Fe5In (Cmmm)

This crystal was built from Fe5Ga (Cmmm) by replacing Ga by In.

r2SCAN: meta-GGA DFT (VASP), gave the structure
PBEsol: plane-wave DFT (VASP), relaxed for itself
MACE-MPA-0: machine-learned potential, relaxed for itself

Computing times, on virtual CPUs of a shared Intel Xeon server
Method | k-points | One run
r2SCAN (VASP) | 10×10×13 | not given
r2SCAN (GPAW) | 10×10×13 | 11 min on 8 CPUs
PBEsol (VASP) | 10×10×13 | not given
mBEEF (VASP) | 10×10×13 | not given
MACE-MPA-0 | n/a | under 1 s on 1 CPU
PBEsol+DMFT (w2dynamics) | 12×10×10 | not given
One run is the wall time to compute the 6-atom cell from scratch, at fixed geometry with those k-points, plus any analysis of its bands, orbitals and charges, which differs between methods. DMFT's k-points and times are for primitive cells, which can have fewer atoms, and one run covers its bands and all the iterations of its loop.

r2SCAN tends to overstate a metal's moments. The density of states is a broadened average over interpolated bands, and can be 20% or more from the value at the Fermi level itself. The spins were started parallel, and another order may lie lower. A review of the runs doubts the density of states from r2SCAN (VASP) and mBEEF (VASP), as the average over energy may be far from the value at the Fermi level itself, and can even change the other way.

{"space_group": "Cmmm (No. 65)", "abc_angstrom": [4.15, 12.201, 3.148], "angles": [90, 90, 90], "sites": [["Fe", "2a", 0, 0, 0], ["Fe", "4i", 0, 0.3202, 0], ["Fe", "4j", 0, 0.1646, 0.5], ["In", "2c", 0, 0.5, 0.5]]}

Formation energy (eV/atom): r2SCAN gives 0.107, PBEsol gives 0.152, MACE-MPA-0 gives 0.155
Spin moment per atom (μB): r2SCAN gives 2.25, PBEsol gives 1.94
Volume per atom (Å³): r2SCAN gives 13.28, PBEsol gives 12.49, MACE-MPA-0 gives 13.31
Bulk modulus (GPa): MACE-MPA-0 gives 151
Density of states at E_F (states/eV per atom): r2SCAN gives 0.53, PBEsol gives 0.87

It has no band gap in r2SCAN, and the states at the Fermi level are mainly Fe d. Dynamical mean-field theory (PBEsol+DMFT in w2dynamics; U = 6.6 eV and J = 0.82 eV on Fe d) describes the paramagnet at 600 K. Such results depend on U and J. The paramagnet is a bad metal, in which d electrons of Fe scatter too strongly to form quasiparticles, so it has no mass enhancement. It has unscreened d moments of up to 2.3 μB.

At 0 K, MACE-MPA-0 finds no imaginary vibration in a supercell of 12 atoms. In r2SCAN it is unstable against its elements.